Computed properties of AuAlSeTe (R3m)

This crystal was derived from AuGaSeTe (R3m; itself made from CdTe by substitution) by replacing Ga by Al.

We optimised the atoms and lattice with plane-wave PBEsol in VASP, keeping the symmetry. For comparison we relaxed it with the machine-learned potential SevenNet-0.

Computing times, on virtual CPUs of a shared server
Method | k-points | One run
PBEsol (VASP) | 10×10×10 | 1.7 min on 1 CPU
SevenNet-0 | n/a | under 1 s on 1 CPU
One run is the wall time to compute the 4-atom cell from scratch, at fixed geometry with those k-points, plus any analysis of its bands, orbitals and charges, which differs between methods.

A machine-learned potential finds that this structure, once disturbed, distorts and gains at least 54 meV per atom.

The crystal is trigonal (R3m). Its primitive cell in fractional coordinates:
a, b, c = 4.311, 4.311, 7.19 Å; α, β, γ = 90°, 107.45°, 120°
Al 0.9685 0.4843 0.4528
Se 0.7368 0.3684 0.1051
Te 0.7469 0.8734 0.6203
Au 0.0478 0.0239 0.0717

Al has 1 Se at 2.35 and 3 Te at 2.73 Å.

At 0 K, SevenNet-0 finds a vibration that is very soft or unstable.

Method | Formation energy (eV/atom) | Volume per atom (Å³) | Bulk modulus (GPa)
PBEsol | −0.252 | 27.15 | n/a
SevenNet-0 | −0.377 | 28.43 | 45

It has no band gap in PBEsol. Local-orbital BLYP in the program SIESTA disagrees on the volume per atom, giving 32.32 Å³.